Relaxed structures: ZnGa2S2Te2

In ZnGa2S2Te2, a fraction x of the S atoms was replaced by Se. Every composition used one cell of 7 atoms with 2 of these sites, and the atoms and the lattice relaxed.

ZnGa2S2Te2 (P1), relaxed in PBEsol+U (VASP):
7
Lattice="5.4924 -0.0016 -0.0037 -0.0173 5.6941 0.0059 -2.6807 -2.6216 5.5618" pbc="T T T"
Zn 0.002 -0.001 0.018
S 1.449 4.478 1.342
Te 4.007 1.545 1.536
Ga 0.206 3.131 2.757
Te -1.436 -0.964 3.984
S 1.474 1.791 4.16
Ga 0.071 0.55 5.501

ZnGa2S2Te2 (P1), relaxed in LDA (CP2K):
7
Lattice="5.4487 -0.0012 -0.0034 -0.0168 5.6495 -0.0015 -2.6593 -2.6084 5.5371" pbc="T T T"
Zn -0.001 0.002 0.019
S 1.45 4.452 1.342
Te 3.962 1.53 1.531
Ga 0.208 3.101 2.739
Te -1.429 -0.955 3.96
S 1.469 1.752 4.124
Ga 0.069 0.54 5.473

ZnGa2SeSTe2 (P1), relaxed in r2SCAN (our DFT code):
7
Lattice="5.6851 -0.0272 -0.0204 -0.0445 5.7955 -0.011 -2.7793 -2.6725 5.6783" pbc="T T T"
Se 1.492 4.575 1.385
Te 4.162 1.575 1.506
Ga 0.157 3.135 2.828
Te -1.424 -1.018 4.082
S 1.44 1.808 4.234
Zn 2.864 -2.657 5.629
Ga 0.083 0.514 5.592

ZnGa2SeSTe2 (P1), relaxed in PBEsol (our DFT code):
7
Lattice="5.613 -0.0276 -0.02 -0.0447 5.7274 -0.015 -2.7435 -2.6446 5.6347" pbc="T T T"
Se 1.499 4.563 1.393
Te 4.077 1.519 1.518
Ga 0.156 3.095 2.802
Te -1.443 -0.987 4.029
S 1.463 1.756 4.174
Ga 0.086 0.506 5.547
Zn 2.825 -2.632 5.588

ZnGa2SeSTe2 (P1), relaxed in PBEsol+U (VASP):
7
Lattice="5.6026 -0.027 -0.0211 -0.044 5.7163 -0.0163 -2.7398 -2.6411 5.631" pbc="T T T"
Se 1.491 4.564 1.386
Te 4.073 1.512 1.513
Ga 0.16 3.09 2.799
Te -1.446 -0.99 4.031
S 1.466 1.754 4.172
Ga 0.085 0.507 5.542
Zn 2.813 -2.637 5.58

ZnGa2SeSTe2 (P1), relaxed in LDA (CP2K):
7
Lattice="5.5617 -0.0247 -0.0188 -0.0416 5.6747 -0.0242 -2.7187 -2.6307 5.6034" pbc="T T T"
Se 1.491 4.536 1.384
Te 4.032 1.5 1.509
Ga 0.162 3.062 2.779
Te -1.438 -0.982 4.008
S 1.464 1.719 4.135
Ga 0.089 0.499 5.512
Zn 2.794 -2.622 5.555

ZnGa2Se2Te2 (P1), relaxed in PBEsol (our DFT code):
7
Lattice="5.6868 0.0045 -0.0117 -0.0117 5.7603 -0.0485 -2.7864 -2.7081 5.7063" pbc="T T T"
Se 1.535 4.597 1.401
Te 4.155 1.557 1.527
Ga 0.148 3.139 2.786
Te -1.482 -1.014 4.099
Se 1.552 1.678 4.153
Ga 0.059 0.45 5.634
Zn 2.896 -2.637 5.685

ZnGa2Se2Te2 (P1), relaxed in LDA (CP2K):
7
Lattice="5.6417 0.0049 -0.0124 -0.0112 5.7116 -0.056 -2.7652 -2.6931 5.6761" pbc="T T T"
Se 1.527 4.571 1.392
Te 4.115 1.537 1.515
Ga 0.149 3.109 2.765
Te -1.479 -1.008 4.077
Se 1.547 1.647 4.119
Ga 0.058 0.443 5.601
Zn 2.871 -2.628 5.652
